Computed properties of V3ZrS5Te3 (P3m1)

This crystal was derived from Hf3ZrS5Te3 (P3m1; itself made from HfS2 by substitution) by replacing Hf by V.

How was it computed?
The geometry is from r2SCAN+D3(BJ) (our DFT code, 500 eV cutoff) under symmetry constraints. Values from rVV10 (our DFT code) follow a separate relaxation.

Computing times, on virtual CPUs of a shared AMD EPYC server
Method | k-points | One run
r2SCAN+D3(BJ) (our DFT code) | 9×9×1 | 2.7 min on 1 CPU
rVV10 (our DFT code) | 9×9×1 | 78 s on 1 CPU
r2SCAN (our DFT code) | 9×9×1 | 2.3 min on 1 CPU
HSE12s (our DFT code) | 5×5×1 | 4.2 min on 2 CPUs
PBEsol+DMFT (w2dynamics) | 12×12×2 | not given
One run is the wall time to compute the 12-atom cell from scratch, at fixed geometry with those k-points, plus any analysis of its bands, orbitals and charges, which differs between methods. DMFT's k-points and times are for primitive cells, which can have fewer atoms, and one run covers its bands and all the iterations of its loop.

r2SCAN+D3(BJ) tends to overstate a metal's moments. The formation energy's elemental references include the S8 molecule. The density of states is a broadened average over interpolated bands, and can be 20% or more from the value at the Fermi level itself. Bulk V3ZrS5Te3 was computed with parallel spins. At its relaxed geometry under rVV10, the lower of two antiparallel starts ends within 15 meV per magnetic atom, so the true order is left open.

What does the calculation predict?
Formation energy (eV/atom): r2SCAN+D3(BJ) gives −0.975, rVV10 gives −0.825
Spin moment per atom (μB): r2SCAN+D3(BJ) gives 0.29, rVV10 gives 0.28
Volume per atom (Å³): r2SCAN+D3(BJ) gives 21.68, rVV10 gives 22.27
Density of states within 0.4 eV of E_F (states/eV per atom): r2SCAN+D3(BJ) gives 0.60, rVV10 gives 0.74

It has no band gap in r2SCAN+D3(BJ), and the states at the Fermi level are mainly V d. The hybrid HSE06+D3(BJ) in the program VASP has no result, as it failed a test of convergence. Dynamical mean-field theory (PBEsol+DMFT in w2dynamics; U = 4.9 eV and J = 0.64 eV on V d; a static U of 3 eV on S p and 2 eV on Te p) describes the paramagnet at 600 K. Such results depend on U and J, and some true Mott insulators stay metals. The paramagnet is a metal whose quasiparticles are damped, so its mass enhancement is rough. It has a mass enhancement of 2.1 and unscreened d moments of up to 1.2 μB.

What is known of its stability?
At 0 K, r2SCAN+D3(BJ) finds it unstable, with imaginary vibration at the zone centre (down to 170i cm⁻¹).

Where are the atoms?
The crystal is trigonal (P3m1). Its primitive cell in POSCAR format:
V3ZrS5Te3
1.0
3.5122 0 0
-1.7561 3.0416 0
0 0 24.3568
S Zr Te V
5 1 3 3
Direct
0.3333 0.6667 0.0685
0.6667 0.3333 0.4401
0.3333 0.6667 0.324
0.3333 0.6667 0.5481
0.3333 0.6667 0.7972
0 0 0.0083
0.6667 0.3333 0.1993
0.6667 0.3333 0.6717
0.6667 0.3333 0.9242
0 0 0.2761
0 0 0.494
0 0 0.7486